Relaxed structures: ScAsS

In ScAsS, every As atom was replaced by Sb or Bi. Each began in the structure of ScAsS, and the atoms and the lattice relaxed within its symmetry.

ScAsS (P4/nmm), relaxed in r2SCAN (VASP):
{"group": "P4/nmm", "origin": 2, "cell": {"a": 3.675, "c": 8.086}, "sites": [["As", "2a", 0.25, 0.75, 0], ["S", "2c", 0.25, 0.25, 0.3762], ["Sc", "2c", 0.25, 0.25, 0.7078]]}

ScAsS (P4/nmm), relaxed in PBEsol (VASP):
{"group": "P4/nmm", "origin": 2, "cell": {"a": 3.644, "c": 7.965}, "sites": [["As", "2a", 0.25, 0.75, 0], ["S", "2c", 0.25, 0.25, 0.3763], ["Sc", "2c", 0.25, 0.25, 0.7086]]}

ScAsS (P4/nmm), relaxed in optPBE-vdW (VASP):
{"group": "P4/nmm", "origin": 2, "cell": {"a": 3.712, "c": 8.107}, "sites": [["As", "2a", 0.25, 0.75, 0], ["S", "2c", 0.25, 0.25, 0.376], ["Sc", "2c", 0.25, 0.25, 0.7068]]}

ScAsS (P4/nmm), relaxed in LAK (VASP):
{"group": "P4/nmm", "origin": 2, "cell": {"a": 3.704, "c": 8.165}, "sites": [["As", "2a", 0.25, 0.75, 0], ["S", "2c", 0.25, 0.25, 0.3762], ["Sc", "2c", 0.25, 0.25, 0.708]]}

ScSbS (P4/nmm), relaxed in r2SCAN (VASP):
{"group": "P4/nmm", "origin": 2, "cell": {"a": 3.992, "c": 8.21}, "sites": [["S", "2c", 0.25, 0.25, 0.3777], ["Sb", "2a", 0.25, 0.75, 0], ["Sc", "2c", 0.25, 0.25, 0.6884]]}

ScSbS (P4/nmm), relaxed in PBEsol (VASP):
{"group": "P4/nmm", "origin": 2, "cell": {"a": 3.958, "c": 8.074}, "sites": [["S", "2c", 0.25, 0.25, 0.3756], ["Sb", "2a", 0.25, 0.75, 0], ["Sc", "2c", 0.25, 0.25, 0.6891]]}

ScSbS (P4/nmm), relaxed in optPBE-vdW (VASP):
{"group": "P4/nmm", "origin": 2, "cell": {"a": 4.029, "c": 8.226}, "sites": [["S", "2c", 0.25, 0.25, 0.3769], ["Sb", "2a", 0.25, 0.75, 0], ["Sc", "2c", 0.25, 0.25, 0.6877]]}

ScSbS (P4/nmm), relaxed in LAK (VASP):
{"group": "P4/nmm", "origin": 2, "cell": {"a": 4.034, "c": 8.301}, "sites": [["S", "2c", 0.25, 0.25, 0.3784], ["Sb", "2a", 0.25, 0.75, 0], ["Sc", "2c", 0.25, 0.25, 0.6874]]}

ScBiS (P4/nmm), unstable to distortion according to a learned potential, relaxed in PBEsol (VASP):
{"group": "P4/nmm", "origin": 2, "cell": {"a": 4.111, "c": 8.136}, "sites": [["Bi", "2a", 0.25, 0.75, 0], ["S", "2c", 0.25, 0.25, 0.3747], ["Sc", "2c", 0.25, 0.25, 0.6793]]}

ScBiS (P4/nmm), unstable to distortion according to a learned potential, relaxed in optPBE-vdW (VASP):
{"group": "P4/nmm", "origin": 2, "cell": {"a": 4.184, "c": 8.288}, "sites": [["Bi", "2a", 0.25, 0.75, 0], ["S", "2c", 0.25, 0.25, 0.3766], ["Sc", "2c", 0.25, 0.25, 0.6786]]}

ScBiS (P4/nmm), unstable to distortion according to a learned potential, relaxed in LAK (VASP):
{"group": "P4/nmm", "origin": 2, "cell": {"a": 4.209, "c": 8.379}, "sites": [["Bi", "2a", 0.25, 0.75, 0], ["S", "2c", 0.25, 0.25, 0.3784], ["Sc", "2c", 0.25, 0.25, 0.6774]]}

ScSbS (P4/nmm), held on the lattice of ScAsS, relaxed in r2SCAN (VASP):
{"group": "P4/nmm", "origin": 2, "cell": {"a": 3.681, "c": 8.079}, "sites": [["S", "2c", 0.25, 0.25, 0.3754], ["Sb", "2a", 0.25, 0.75, 0], ["Sc", "2c", 0.25, 0.25, 0.6925]]}

ScSbS (P4/nmm), held on the lattice of ScAsS, relaxed in PBEsol (VASP):
{"group": "P4/nmm", "origin": 2, "cell": {"a": 3.649, "c": 7.96}, "sites": [["S", "2c", 0.25, 0.25, 0.3745], ["Sb", "2a", 0.25, 0.75, 0], ["Sc", "2c", 0.25, 0.25, 0.6932]]}

ScSbS (P4/nmm), held on the lattice of ScAsS, relaxed in optPBE-vdW (VASP):
{"group": "P4/nmm", "origin": 2, "cell": {"a": 3.717, "c": 8.104}, "sites": [["S", "2c", 0.25, 0.25, 0.375], ["Sb", "2a", 0.25, 0.75, 0], ["Sc", "2c", 0.25, 0.25, 0.6921]]}

ScSbS (P4/nmm), held on the lattice of ScAsS, relaxed in LAK (VASP):
{"group": "P4/nmm", "origin": 2, "cell": {"a": 3.71, "c": 8.157}, "sites": [["S", "2c", 0.25, 0.25, 0.3758], ["Sb", "2a", 0.25, 0.75, 0], ["Sc", "2c", 0.25, 0.25, 0.6933]]}
